Relaxed structures from a DFT study of B on Te's site in TeO2 (P41212)

They can include metastable forms and reference structures, such as a clean host or a free molecule. Learned potentials proposed many of the starting structures, and made any amorphous part.

A periodic cell (BO32Te15, net moment 1 μB), relaxed in HSE06:
48
Lattice="-9.6885 0 0 0 -9.6885 0 -4.8443 -4.8443 7.7035" pbc="T T T"
Te -4.69 -9.554 0.014
Te -9.502 -4.665 0.002
O -7.846 -5.9 0.44
O -7.861 -1.179 0.409
O -3.08 -6.098 0.489
O -3.187 -1.235 0.516
O -9.146 -8.128 1.067
O -4.132 -8.479 1.436
O -4.121 -3.677 1.433
O -8.906 -3.594 1.446
Te -7.53 -7.14 1.822
Te -2.565 -7.171 1.935
Te -2.595 -2.297 1.936
Te -7.475 -2.179 1.86
O -6.104 -5.619 2.437
O -6.078 -10.489 2.457
O -11.077 -10.39 2.507
O -11.027 -5.509 2.48
O -3.743 -11.532 3.349
O -8.524 -11.399 3.307
O -3.693 -6.659 3.333
O -8.61 -6.585 3.252
Te -9.903 -9.819 3.83
Te -4.999 -5.106 3.839
Te -4.972 -9.933 3.897
Te -9.882 -5.026 3.872
O -6.601 -3.747 4.34
O -6.553 -8.641 4.404
O -11.421 -8.544 4.422
O -11.51 -3.802 4.502
O -10.235 -10.969 5.241
O -5.503 -6.221 5.248
O -5.481 -11.024 5.325
O -10.315 -6.171 5.292
Te -7.108 -12.358 5.761
Te -11.966 -12.233 5.811
Te -7.05 -7.464 5.779
Te -11.927 -7.409 5.84
O -13.309 -8.954 6.266
O -8.39 -9.02 6.313
O -8.409 -4.168 6.313
O -13.504 -13.384 6.419
O -6.028 -12.977 7.214
O -10.861 -12.814 7.219
O -10.84 -8.032 7.221
O -5.995 -8.002 7.243
B -14.338 -13.136 7.463
Te -9.495 -9.6 7.698

A periodic cell (BO32Te15, charge -1), relaxed in HSE06:
48
Lattice="-9.6885 0 0 0 -9.6885 0 -4.8443 -4.8443 7.7035" pbc="T T T"
Te -4.719 -9.559 0.03
Te -9.549 -4.67 0.024
O -7.796 -1.33 0.373
O -3.055 -6.127 0.496
O -7.854 -5.907 0.454
O -3.203 -1.247 0.515
O -9.15 -8.134 1.06
O -4.131 -8.484 1.443
O -4.101 -3.709 1.419
O -9.031 -3.624 1.464
Te -7.531 -7.149 1.823
Te -7.392 -2.292 1.844
Te -2.586 -2.296 1.935
Te -2.558 -7.187 1.957
O -6.09 -10.37 2.436
O -11.083 -10.395 2.505
O -6.113 -5.635 2.458
O -11.047 -5.527 2.513
O -8.538 -11.396 3.242
O -8.619 -6.592 3.248
O -3.756 -11.533 3.326
O -3.712 -6.674 3.333
Te -9.827 -9.878 3.787
Te -4.993 -9.905 3.867
Te -5.009 -5.113 3.855
Te -9.877 -5.028 3.881
O -6.572 -8.614 4.401
O -6.615 -3.818 4.406
O -11.412 -8.575 4.458
O -11.509 -3.774 4.505
O -10.189 -10.993 5.228
O -5.519 -11.038 5.272
O -5.492 -6.242 5.26
O -10.299 -6.146 5.309
Te -7.105 -12.355 5.771
Te -11.943 -12.194 5.809
Te -7.073 -7.457 5.784
Te -11.944 -7.442 5.862
O -13.31 -8.953 6.311
O -8.366 -9.046 6.302
O -8.431 -4.158 6.343
O -13.499 -13.329 6.416
O -6.024 -12.978 7.219
O -10.871 -12.797 7.234
O -10.796 -8.077 7.205
O -6.028 -8.002 7.244
B -14.325 -13.116 7.461
Te -9.489 -9.611 7.682

A periodic cell (BO32Te15, charge -2, net moment 1 μB), relaxed in HSE06:
48
Lattice="-9.6885 0 0 0 -9.6885 0 -4.8443 -4.8443 7.7035" pbc="T T T"
Te -9.54 -4.695 0.007
Te -4.758 -4.587 0
O -7.936 -6.014 0.434
O -3.211 -5.922 0.505
O -3.091 -1.129 0.505
O -8.439 -8.733 1.028
O -4.118 -8.424 1.371
O -9.037 -3.595 1.424
O -4.198 -3.482 1.399
Te -7.408 -7.192 1.804
Te -2.583 -7.093 1.825
Te -2.569 -2.244 1.928
Te -7.577 -2.101 1.968
O -11.015 -5.418 2.402
O -10.941 -10.456 2.532
O -6.115 -10.292 2.474
O -6.203 -5.448 2.558
O -8.724 -6.781 3.071
O -3.723 -6.585 3.233
O -3.701 -11.397 3.317
O -8.554 -11.539 3.587
Te -9.825 -5.018 3.775
Te -9.824 -9.847 3.911
Te -4.995 -9.816 3.888
Te -5.02 -5.001 3.911
O -11.38 -8.569 4.399
O -6.617 -8.577 4.421
O -11.282 -3.611 4.351
O -6.505 -3.775 4.593
O -5.441 -6.258 5.248
O -10.365 -6.101 5.197
O -5.469 -10.941 5.288
O -10.317 -10.857 5.401
Te -12 -7.362 5.742
Te -11.94 -12.25 5.777
Te -7.066 -7.375 5.784
Te -7.104 -12.252 5.904
O -13.308 -8.927 6.311
O -8.494 -8.884 6.303
O -8.474 -4.15 6.268
O -13.182 -4.014 6.321
O -10.845 -12.789 7.213
O -6.067 -7.991 7.233
O -10.902 -7.883 7.165
O -6.188 -12.631 7.423
B -13.068 -14.276 7.568
O -12.689 -5.906 7.59
Te -9.511 -14.408 7.698

A periodic cell (BO32Te15, charge -3), relaxed in HSE06:
48
Lattice="-9.6885 0 0 0 -9.6885 0 -4.8443 -4.8443 7.7035" pbc="T T T"
Te -4.657 -9.582 0.012
O -7.887 -5.92 0.446
O -3.221 -5.961 0.545
O -3.106 -1.184 0.514
O -8.445 -8.611 0.94
O -4.095 -8.461 1.391
O -9.133 -3.509 1.383
O -4.255 -3.517 1.374
Te -7.387 -7.145 1.787
Te -2.572 -7.098 1.875
Te -2.621 -2.328 1.935
Te -7.789 -1.83 1.941
O -11.033 -5.407 2.434
O -6.116 -10.191 2.457
O -11.003 -10.599 2.589
O -6.224 -5.434 2.604
O -8.721 -6.749 3.039
O -3.777 -11.454 3.299
O -3.738 -6.608 3.263
Te -9.669 -10.156 3.839
Te -9.792 -4.973 3.753
O -8.653 -11.823 3.902
Te -4.977 -9.802 3.867
Te -5.04 -4.983 3.947
O -11.33 -8.48 4.299
O -11.271 -3.568 4.325
O -6.613 -8.54 4.387
O -6.477 -3.756 4.633
O -10.315 -6.033 5.198
O -5.493 -10.895 5.275
O -5.472 -6.236 5.279
O -10.45 -10.805 5.452
Te -11.929 -7.372 5.639
Te -11.932 -12.239 5.769
Te -7.096 -7.383 5.766
Te -7.092 -12.255 5.965
O -8.432 -8.961 6.302
O -13.297 -8.897 6.279
O -8.432 -4.17 6.31
O -13.131 -4.105 6.267
O -10.819 -7.908 7.066
O -10.839 -12.808 7.203
O -6.077 -7.983 7.2
O -6.12 -12.663 7.439
B -13.027 -14.253 7.555
Te -14.376 -9.492 7.679
Te -9.636 -9.448 7.652
O -12.595 -5.864 7.686

A periodic cell (BO32Te15, charge -2, net moment 1 μB), relaxed in HSE06:
48
Lattice="-9.6885 0 0 0 -9.6885 0 -4.8443 -4.8443 7.7035" pbc="T T T"
Te -9.539 -4.701 0.009
O -7.94 -6.023 0.428
O -3.224 -5.922 0.509
O -3.092 -1.124 0.51
O -8.456 -8.736 1.034
O -4.131 -8.421 1.371
O -9.025 -3.616 1.437
O -4.209 -3.48 1.395
Te -7.42 -7.203 1.805
Te -2.597 -7.096 1.826
Te -2.582 -2.248 1.932
Te -7.548 -2.123 1.97
O -11.04 -5.409 2.413
O -10.946 -10.467 2.541
O -6.129 -10.296 2.476
O -6.23 -5.448 2.577
O -8.755 -6.787 3.052
O -3.745 -6.59 3.232
O -3.719 -11.405 3.318
O -8.537 -11.526 3.56
Te -9.829 -5.015 3.767
Te -9.833 -9.85 3.909
Te -5.004 -9.816 3.889
Te -5.03 -5.007 3.913
O -11.378 -8.571 4.402
O -6.616 -8.57 4.426
O -11.284 -3.608 4.351
O -6.504 -3.774 4.606
O -10.371 -6.1 5.195
O -5.474 -10.935 5.295
O -5.431 -6.251 5.269
O -10.29 -10.859 5.408
Te -11.996 -7.35 5.733
Te -11.945 -12.242 5.77
Te -7.054 -7.367 5.791
Te -7.118 -12.247 5.906
O -13.222 -13.657 6.317
O -13.313 -8.922 6.318
O -8.494 -8.878 6.307
O -8.485 -4.145 6.268
O -10.87 -12.806 7.215
O -6.065 -7.982 7.246
O -10.901 -7.877 7.16
O -6.212 -12.625 7.435
B -13.056 -14.261 7.558
O -12.608 -5.857 7.564
Te -9.518 -14.407 7.698
Te -9.613 -9.433 7.697

A periodic cell (BO32Te15, charge +1), relaxed in DD-RSH-CAM:
48
Lattice="-9.6885 0 0 0 -9.6885 0 -4.8443 -4.8443 7.7035" pbc="T T T"
Te -4.575 -9.547 0.001
Te -4.643 -4.642 0.016
O -3.079 -5.964 0.503
O -3.095 -1.113 0.518
O -8.351 -0.887 0.536
B -8.987 -9.353 0.565
O -8.001 -5.986 0.566
O -4.125 -8.365 1.346
O -9.008 -3.457 1.319
O -4.093 -3.53 1.385
O -8.91 -8.493 1.567
Te -7.574 -2.076 1.813
Te -7.398 -7.073 1.921
Te -2.553 -7.097 1.863
Te -2.567 -2.224 1.908
O -6.14 -10.329 2.371
O -10.897 -5.579 2.418
O -6.059 -5.504 2.413
O -10.96 -10.359 2.474
O -8.54 -11.365 3.32
O -3.675 -11.361 3.271
O -3.638 -6.57 3.258
O -8.469 -6.547 3.34
Te -9.865 -9.788 3.817
Te -5.064 -9.842 3.8
Te -9.818 -5.066 3.823
Te -4.965 -5.125 3.841
O -6.666 -8.686 4.378
O -11.428 -8.599 4.393
O -6.514 -3.808 4.432
O -11.453 -3.734 4.351
O -5.496 -11.047 5.14
O -5.502 -6.373 5.075
O -10.38 -10.985 5.213
O -10.374 -6.173 5.187
Te -11.807 -12.175 5.649
Te -7.076 -7.473 5.722
Te -6.945 -12.354 5.779
Te -11.933 -7.469 5.767
O -13.227 -8.995 6.295
O -8.451 -8.973 6.29
O -8.311 -4.124 6.342
O -4.825 -13.944 7.067
O -10.945 -12.925 7.078
O -6.002 -8.034 7.119
O -5.692 -12.822 7.209
O -10.847 -7.955 7.174
Te -14.365 -9.478 7.677

A periodic cell (BO32Te15, net moment 1 μB), relaxed in DD-RSH-CAM:
48
Lattice="-9.6885 0 0 0 -9.6885 0 -4.8443 -4.8443 7.7035" pbc="T T T"
Te -4.665 -9.532 0.014
O -3.114 -6.062 0.524
O -7.842 -5.81 0.487
O -3.188 -1.191 0.547
O -7.911 -1.246 0.658
O -9.133 -8.042 1.046
O -8.95 -3.426 1.299
O -4.129 -8.451 1.411
O -4.142 -3.638 1.391
Te -7.552 -7.078 1.814
Te -2.584 -7.14 1.928
Te -2.625 -2.287 1.927
Te -7.343 -2.424 2.076
O -11.034 -10.487 2.539
O -6.175 -10.476 2.469
O -6.118 -5.601 2.487
O -11.075 -5.509 2.498
O -8.641 -6.521 3.205
O -3.777 -11.491 3.294
O -3.714 -6.658 3.315
O -8.5 -11.548 3.386
Te -9.832 -9.929 3.814
Te -5.037 -9.931 3.853
Te -4.997 -5.14 3.863
Te -9.922 -5.026 3.857
O -6.592 -8.66 4.397
O -11.34 -8.609 4.417
O -6.578 -3.775 4.415
O -11.508 -3.8 4.517
O -10.221 -11.001 5.244
O -5.517 -6.273 5.217
O -10.326 -6.187 5.233
O -5.523 -11.036 5.253
Te -7.067 -7.487 5.749
Te -7.091 -12.351 5.781
Te -11.932 -12.233 5.808
Te -11.886 -7.472 5.765
O -13.28 -8.951 6.237
O -8.391 -9.007 6.326
O -8.386 -4.152 6.348
O -13.474 -13.342 6.442
O -5.996 -12.934 7.201
O -10.855 -12.829 7.194
O -10.826 -8.024 7.177
O -5.998 -8.018 7.166
B -14.316 -13.07 7.457
Te -9.497 -9.572 7.691
Te -14.328 -9.448 7.671

A periodic cell (BO32Te15, charge -1), relaxed in DD-RSH-CAM:
48
Lattice="-9.6885 0 0 0 -9.6885 0 -4.8443 -4.8443 7.7035" pbc="T T T"
Te -4.696 -9.533 0.033
Te -9.516 -4.65 0.02
O -7.782 -1.33 0.383
O -3.081 -6.097 0.533
O -7.845 -5.868 0.486
O -3.218 -1.216 0.554
O -9.142 -8.071 1.044
O -4.132 -8.459 1.426
O -4.107 -3.678 1.392
O -9.027 -3.605 1.442
Te -7.554 -7.114 1.827
Te -7.417 -2.285 1.847
Te -2.613 -2.283 1.938
Te -2.591 -7.161 1.962
O -11.118 -10.42 2.534
O -6.109 -10.407 2.463
O -6.139 -5.64 2.497
O -11.086 -5.539 2.547
O -8.576 -11.373 3.193
O -8.65 -6.558 3.214
O -3.777 -11.531 3.307
O -3.743 -6.665 3.315
Te -9.843 -9.902 3.765
Te -5.011 -9.945 3.865
Te -5.029 -5.143 3.871
Te -9.904 -5.041 3.877
O -6.563 -8.669 4.434
O -6.599 -3.856 4.449
O -11.399 -8.592 4.475
O -11.494 -3.782 4.527
O -5.527 -11.084 5.242
O -10.187 -11.004 5.193
O -5.513 -6.287 5.233
O -10.312 -6.165 5.277
Te -7.08 -12.382 5.777
Te -11.915 -12.203 5.802
Te -7.053 -7.502 5.779
Te -11.92 -7.464 5.852
O -8.347 -9.048 6.331
O -13.276 -8.942 6.337
O -13.463 -13.298 6.427
O -8.396 -4.152 6.382
O -5.991 -12.961 7.199
O -10.841 -12.798 7.198
O -10.768 -8.074 7.173
O -5.999 -8.023 7.211
B -14.299 -13.087 7.455
Te -9.483 -9.586 7.682

A periodic cell (BO32Te15, charge -2, net moment 1 μB), relaxed in DD-RSH-CAM:
48
Lattice="-9.6885 0 0 0 -9.6885 0 -4.8443 -4.8443 7.7035" pbc="T T T"
Te -9.521 -4.684 -0.001
Te -4.74 -4.574 -0.001
O -7.945 -5.998 0.462
O -3.224 -5.896 0.539
O -3.104 -1.096 0.544
O -8.405 -8.694 1.021
O -4.111 -8.39 1.348
O -9.035 -3.583 1.393
O -4.192 -3.459 1.365
Te -7.415 -7.171 1.809
Te -2.61 -7.064 1.836
Te -2.606 -2.226 1.933
Te -7.602 -2.083 1.951
O -11.04 -5.426 2.434
O -6.16 -10.299 2.502
O -10.997 -10.475 2.573
O -6.216 -5.437 2.589
O -8.737 -6.77 3.038
O -3.744 -6.568 3.217
O -3.753 -11.401 3.287
O -8.597 -11.526 3.545
Te -9.842 -5.041 3.776
Te -9.847 -9.885 3.898
Te -5.029 -9.84 3.885
Te -5.048 -5.013 3.924
O -11.374 -8.594 4.421
O -6.61 -8.603 4.445
O -11.253 -3.642 4.383
O -6.486 -3.798 4.631
O -5.467 -6.279 5.223
O -10.372 -6.136 5.162
O -5.499 -10.965 5.261
O -10.307 -10.876 5.378
Te -11.972 -7.396 5.726
Te -11.905 -12.275 5.775
Te -7.047 -7.403 5.78
Te -7.103 -12.263 5.897
O -13.279 -8.923 6.336
O -8.47 -8.89 6.328
O -8.452 -4.147 6.288
O -13.119 -4.01 6.341
O -10.87 -7.893 7.125
O -10.807 -12.784 7.19
O -6.037 -8.002 7.197
O -6.198 -12.609 7.404
B -13.031 -14.263 7.583
O -12.653 -5.876 7.618
Te -9.488 -14.373 7.7

A periodic cell (BO32Te15, charge -3), relaxed in DD-RSH-CAM:
48
Lattice="-9.6885 0 0 0 -9.6885 0 -4.8443 -4.8443 7.7035" pbc="T T T"
Te -4.633 -9.556 0.016
O -7.721 -0.988 0.02
O -7.902 -5.901 0.475
O -3.232 -5.927 0.575
O -3.099 -1.139 0.559
O -8.41 -8.579 0.933
O -9.125 -3.489 1.349
O -4.259 -3.482 1.337
O -4.09 -8.426 1.369
Te -7.404 -7.116 1.793
Te -2.599 -7.065 1.881
Te -2.65 -2.311 1.936
Te -7.786 -1.835 1.917
O -6.14 -10.2 2.466
O -11.05 -5.419 2.458
O -11.03 -10.649 2.637
O -6.237 -5.421 2.625
O -8.729 -6.735 3.021
O -3.756 -6.578 3.246
O -3.812 -11.445 3.27
Te -9.675 -10.21 3.835
Te -9.82 -4.997 3.76
O -8.68 -11.842 3.884
Te -5.008 -9.829 3.859
Te -5.064 -4.984 3.953
O -11.357 -8.498 4.307
O -6.601 -8.566 4.408
O -11.25 -3.597 4.353
O -6.466 -3.777 4.668
O -5.522 -10.923 5.242
O -5.503 -6.251 5.245
O -10.333 -6.065 5.17
O -10.452 -10.832 5.437
Te -11.92 -7.399 5.633
Te -11.902 -12.267 5.772
Te -7.084 -7.414 5.76
Te -7.085 -12.263 5.956
O -8.419 -8.957 6.325
O -13.281 -8.895 6.297
O -8.41 -4.16 6.333
O -13.074 -4.109 6.285
O -10.803 -7.924 7.03
O -10.805 -12.811 7.183
O -6.052 -7.991 7.165
O -6.117 -12.643 7.418
B -12.99 -14.236 7.568
Te -14.361 -9.474 7.674
Te -9.623 -9.426 7.653

A periodic cell (BO32Te15, charge -2, net moment 1 μB), relaxed in DD-RSH-CAM:
48
Lattice="-9.6885 0 0 0 -9.6885 0 -4.8443 -4.8443 7.7035" pbc="T T T"
Te -9.517 -4.689 0.005
O -7.943 -6.005 0.454
O -3.237 -5.894 0.536
O -3.106 -1.095 0.546
O -8.422 -8.694 1.022
O -4.123 -8.389 1.344
O -9.028 -3.603 1.408
O -4.2 -3.458 1.365
Te -7.433 -7.178 1.808
Te -2.624 -7.066 1.829
Te -2.612 -2.23 1.932
Te -7.575 -2.105 1.964
O -11.061 -5.424 2.436
O -6.167 -10.302 2.507
O -11.004 -10.476 2.581
O -6.237 -5.447 2.607
O -8.763 -6.77 3.028
O -3.761 -6.571 3.212
O -3.759 -11.402 3.288
O -8.582 -11.513 3.529
Te -9.855 -5.046 3.768
Te -9.852 -9.871 3.896
Te -5.03 -9.839 3.889
Te -5.051 -5.018 3.924
O -11.375 -8.592 4.428
O -11.263 -3.643 4.384
O -6.606 -8.598 4.451
O -6.489 -3.801 4.642
O -5.458 -6.277 5.237
O -10.381 -6.137 5.163
O -5.502 -10.964 5.265
O -10.293 -10.876 5.373
Te -11.973 -7.383 5.732
Te -11.912 -12.267 5.77
Te -7.04 -7.397 5.788
Te -7.112 -12.265 5.9
O -13.161 -13.654 6.337
O -13.283 -8.922 6.341
O -8.472 -8.881 6.33
O -8.465 -4.142 6.287
O -10.875 -7.887 7.132
O -10.826 -12.796 7.19
O -6.039 -8.001 7.209
O -6.219 -12.605 7.416
B -13.019 -14.241 7.57
O -12.586 -5.829 7.591
Te -9.497 -14.379 7.699
Te -9.59 -9.414 7.697

A periodic cell (BO32Te15, net moment 1 μB), relaxed in HSE06:
48
Lattice="-9.6885 0 0 0 -9.6885 0 -4.8443 -4.8443 7.7035" pbc="T T T"
Te -4.683 -9.555 0.015
O -3.091 -6.084 0.489
O -7.828 -5.835 0.463
O -3.167 -1.211 0.511
O -7.957 -1.246 0.668
O -9.148 -8.08 1.066
O -8.977 -3.437 1.316
O -4.133 -8.471 1.432
O -4.138 -3.655 1.415
Te -7.53 -7.116 1.811
Te -2.549 -7.16 1.921
Te -2.591 -2.299 1.925
Te -7.318 -2.421 2.062
O -6.144 -10.44 2.437
O -10.997 -10.462 2.509
O -6.081 -5.602 2.457
O -11.03 -5.499 2.466
O -8.598 -6.551 3.248
O -3.75 -11.488 3.316
O -3.672 -6.674 3.341
O -8.467 -11.561 3.423
Te -9.804 -9.914 3.821
Te -5.016 -9.89 3.855
Te -4.965 -5.119 3.861
Te -9.887 -5.016 3.862
O -11.361 -8.583 4.394
O -6.609 -8.618 4.367
O -6.583 -3.762 4.386
O -11.523 -3.795 4.488
O -5.489 -6.244 5.249
O -10.22 -10.994 5.27
O -5.521 -11.003 5.278
O -10.309 -6.165 5.274
Te -7.121 -12.331 5.766
Te -11.963 -12.229 5.805
Te -11.914 -7.45 5.773
Te -7.086 -7.445 5.751
O -13.315 -8.969 6.209
O -8.418 -9.004 6.293
O -8.422 -4.162 6.309
O -13.514 -13.376 6.426
O -6.032 -12.945 7.221
O -10.89 -12.832 7.226
O -10.864 -8.015 7.215
O -6.031 -8.013 7.196
B -14.349 -13.101 7.459
Te -9.516 -9.584 7.689
Te -14.359 -9.476 7.669

A periodic cell (BO32Te15, net moment 1 μB), relaxed in HSE06:
48
Lattice="-9.6885 0 0 0 -9.6885 0 -4.8443 -4.8443 7.7035" pbc="T T T"
Te -4.756 -4.651 0.006
B -8.292 -9.493 0.241
O -7.97 -6.017 0.485
O -3.188 -5.995 0.482
O -8.133 -1.183 0.49
O -3.158 -1.15 0.461
O -8.539 -8.66 1.285
O -4.109 -8.464 1.438
O -9.012 -3.565 1.391
O -4.175 -3.545 1.391
Te -7.388 -7.121 1.892
Te -2.564 -7.082 1.863
Te -7.513 -2.263 1.942
Te -2.619 -2.206 1.925
O -6.18 -10.325 2.378
O -11.015 -5.47 2.411
O -11.065 -10.347 2.455
O -6.125 -5.39 2.462
O -8.645 -6.665 3.202
O -3.796 -11.397 3.3
O -3.699 -6.576 3.282
O -8.59 -11.445 3.364
Te -5.088 -9.816 3.805
Te -9.87 -5.038 3.831
Te -9.95 -9.843 3.863
Te -4.975 -5.059 3.872
O -6.688 -8.589 4.354
O -11.504 -8.539 4.37
O -6.556 -3.681 4.397
O -11.43 -3.767 4.452
O -5.645 -10.923 5.246
O -10.354 -6.182 5.223
O -5.546 -6.233 5.196
O -10.464 -10.948 5.266
Te -7.024 -12.321 5.843
Te -12.016 -7.41 5.768
Te -7.142 -7.44 5.768
Te -11.985 -12.375 5.881
O -13.324 -8.977 6.268
O -8.521 -8.966 6.271
O -8.439 -4.062 6.258
O -12.973 -4.302 6.637
O -6.079 -8.032 7.187
O -10.943 -7.924 7.214
O -10.745 -12.69 7.263
O -6.024 -12.705 7.295
Te -9.509 -14.346 7.702
Te -14.399 -9.534 7.69

A periodic cell (BO32Te15, net moment 1 μB), relaxed in DD-RSH-CAM:
48
Lattice="-9.6885 0 0 0 -9.6885 0 -4.8443 -4.8443 7.7035" pbc="T T T"
Te -4.672 -9.53 0.011
Te -9.476 -4.64 0.006
O -7.86 -1.158 0.432
O -3.097 -6.071 0.521
O -7.852 -5.868 0.469
O -3.202 -1.207 0.552
O -9.136 -8.086 1.042
O -4.125 -8.454 1.408
O -4.123 -3.652 1.405
O -8.894 -3.562 1.418
Te -7.553 -7.109 1.819
Te -2.591 -7.15 1.935
Te -2.62 -2.286 1.936
Te -7.497 -2.163 1.873
O -6.105 -10.514 2.494
O -11.101 -10.415 2.537
O -6.128 -5.629 2.471
O -11.058 -5.525 2.507
O -8.639 -6.56 3.218
O -3.762 -11.525 3.325
O -8.546 -11.396 3.289
O -3.719 -6.651 3.31
Te -9.922 -9.837 3.828
Te -5.014 -5.129 3.846
Te -4.992 -9.961 3.896
Te -9.915 -5.046 3.87
O -6.542 -8.674 4.432
O -11.406 -8.571 4.438
O -6.587 -3.777 4.373
O -11.494 -3.814 4.527
O -10.245 -10.983 5.214
O -5.52 -6.257 5.216
O -5.488 -11.053 5.298
O -10.332 -6.197 5.258
Te -7.079 -12.384 5.774
Te -11.942 -12.251 5.814
Te -7.037 -7.494 5.775
Te -11.899 -7.437 5.823
O -8.373 -9.015 6.336
O -13.281 -8.939 6.292
O -8.385 -4.16 6.339
O -13.471 -13.364 6.439
O -5.997 -12.978 7.192
O -10.836 -12.818 7.193
O -10.816 -8.041 7.188
O -5.97 -8.015 7.208
B -14.31 -13.105 7.458
Te -9.476 -9.58 7.699

A periodic cell (BO32Te15, net moment 1 μB), relaxed in DD-RSH-CAM:
48
Lattice="-9.6885 0 0 0 -9.6885 0 -4.8443 -4.8443 7.7035" pbc="T T T"
Te -4.607 -9.483 0.032
Te -4.718 -4.656 0.017
B -8.225 -9.472 0.249
O -7.99 -6.012 0.51
O -3.178 -5.988 0.517
O -8.09 -1.152 0.503
O -3.178 -1.156 0.539
O -8.5 -8.631 1.262
O -8.997 -3.542 1.36
O -4.162 -3.549 1.383
O -4.113 -8.44 1.469
Te -7.387 -7.093 1.897
Te -2.642 -7.036 1.935
Te -7.509 -2.245 1.924
Te -2.639 -2.227 1.953
O -11.121 -10.362 2.486
O -6.19 -10.369 2.452
O -11.032 -5.482 2.463
O -6.165 -5.374 2.455
O -8.648 -6.663 3.183
O -8.623 -11.419 3.288
O -3.813 -11.437 3.305
O -3.768 -6.499 3.295
Te -9.987 -9.839 3.839
Te -9.878 -5.079 3.845
Te -5.083 -9.88 3.852
Te -5.096 -4.988 3.888
O -6.71 -3.651 4.315
O -11.505 -8.554 4.385
O -6.646 -8.623 4.411
O -11.367 -3.792 4.491
O -10.449 -10.959 5.217
O -5.626 -11.014 5.234
O -10.354 -6.23 5.204
O -5.649 -6.188 5.164
Te -7.262 -12.188 5.635
Te -7.13 -7.471 5.777
Te -11.975 -7.431 5.778
Te -11.919 -12.401 5.89
O -13.29 -8.971 6.295
O -8.479 -8.986 6.313
O -8.266 -4.113 6.409
O -12.881 -4.291 6.66
O -6.075 -12.759 7.035
O -10.649 -12.678 7.215
O -10.899 -7.959 7.183
O -6.032 -8.028 7.158
Te -14.375 -9.503 7.688
